Relaxed structures: TaCo6Al

One point defect at a time was put into TaCo6Al: Co vacancy (site 2 of 2); Al-on-Co antisite (site 2 of 2). The perfect cell has 24 atoms. Its lattice was held, and the atoms relaxed.

A neutral Co vacancy (site 2 of 2) in TaCo6Al (P-6m2), 24-atom cell, spin-polarized, relaxed in r2SCAN:
23
Lattice="-2.5363 -4.393 4.1819 5.0725 0 4.1819 -2.5363 4.393 4.1819" pbc="T T T"
Co 1.092 0.554 2.063
Co -0.116 -1.471 2.183
Co 0.001 1.484 4.138
Co -2.536 -2.857 4.182
Co 1.293 -0.675 4.188
Co 3.798 -0.68 4.23
Co -1.247 -0.63 4.172
Ta -2.536 1.559 4.182
Ta 0.018 -2.816 4.475
Co 1.205 0.611 6.211
Co 3.702 0.695 6.218
Al -2.42 -1.554 6.258
Al 2.42 -1.554 6.287
Co -1.205 0.611 6.335
Co -3.702 0.695 6.327
Al 0 2.871 6.273
Ta -0.018 -2.816 8.071
Co -3.798 -0.68 8.316
Co -1.293 -0.675 8.358
Co 1.247 -0.63 8.373
Co -0.001 1.484 8.408
Co 0.116 -1.471 10.363
Co -1.092 0.554 10.483

A neutral Co vacancy (site 2 of 2) in TaCo6Al (P-6m2), 24-atom cell, spin-polarized, relaxed in PBEsol:
23
Lattice="-2.5389 -4.3975 4.0721 5.0778 0 4.0721 -2.5389 4.3975 4.0721" pbc="T T T"
Co 1.134 0.603 2.024
Co -0.029 -1.457 2.081
Co 0.003 1.465 4.047
Co -2.539 -2.919 4.072
Co -1.266 -0.672 4.053
Co 1.297 -0.671 4.082
Co 3.797 -0.706 4.091
Ta -2.539 1.514 4.072
Ta 0 -2.825 4.278
Al -2.467 -1.517 6.092
Al 2.467 -1.517 6.125
Co -1.201 0.65 6.145
Co 1.201 0.65 6.071
Co 3.792 0.684 6.059
Al 0 2.897 6.108
Co -3.792 0.684 6.157
Ta 0 -2.825 7.939
Co -3.797 -0.706 8.125
Co -1.297 -0.671 8.134
Co 1.266 -0.672 8.163
Co -0.003 1.465 8.169
Co 0.029 -1.457 10.135
Co -1.134 0.603 10.192

A neutral Al-on-Co antisite (site 2 of 2) in TaCo6Al (P-6m2), 24-atom cell, spin-polarized, relaxed in r2SCAN:
24
Lattice="-2.5363 -4.393 4.1819 5.0725 0 4.1819 -2.5363 4.393 4.1819" pbc="T T T"
Co 0.044 -1.359 2.058
Co -1.148 0.688 2.14
Co -2.536 -2.942 4.182
Co -1.275 -0.749 4.195
Co 1.266 -0.732 4.166
Ta -2.536 1.473 4.182
Co 0.023 1.46 4.178
Co -1.273 3.673 4.205
Ta 2.548 1.446 4.399
Co -1.228 0.683 6.224
Co -1.217 -3.664 6.287
Co 1.217 -3.664 6.259
Al -2.652 -1.449 6.281
Al 0 -1.393 6.273
Al 2.652 -1.449 6.265
Co 1.228 0.683 6.322
Al 0 2.868 6.273
Ta -2.548 1.446 8.146
Co 1.273 3.673 8.341
Co -1.266 -0.732 8.38
Co 1.275 -0.749 8.35
Co -0.023 1.46 8.367
Co 1.148 0.688 10.406
Co -0.044 -1.359 10.487

A neutral Al-on-Co antisite (site 2 of 2) in TaCo6Al (P-6m2), 24-atom cell, spin-polarized, relaxed in PBEsol:
24
Lattice="-2.5389 -4.3975 4.0721 5.0778 0 4.0721 -2.5389 4.3975 4.0721" pbc="T T T"
Co 0.038 -1.367 2.029
Co -1.163 0.694 2.07
Co -2.539 -2.932 4.072
Co -1.263 -0.762 4.081
Co 1.266 -0.761 4.065
Co 0.014 1.449 4.083
Ta -2.539 1.457 4.072
Co -1.296 3.675 4.09
Ta 2.546 1.404 4.223
Co -1.291 -3.642 6.113
Co 1.291 -3.642 6.103
Al -2.649 -1.441 6.125
Al 0 -1.372 6.108
Al 2.649 -1.441 6.092
Co -1.21 0.703 6.076
Co 1.21 0.703 6.14
Al 0 2.944 6.108
Ta -2.546 1.404 7.994
Co 1.263 -0.762 8.135
Co -0.014 1.449 8.133
Co 1.296 3.675 8.126
Co -1.266 -0.761 8.152
Co 1.163 0.694 10.146
Co -0.038 -1.367 10.188
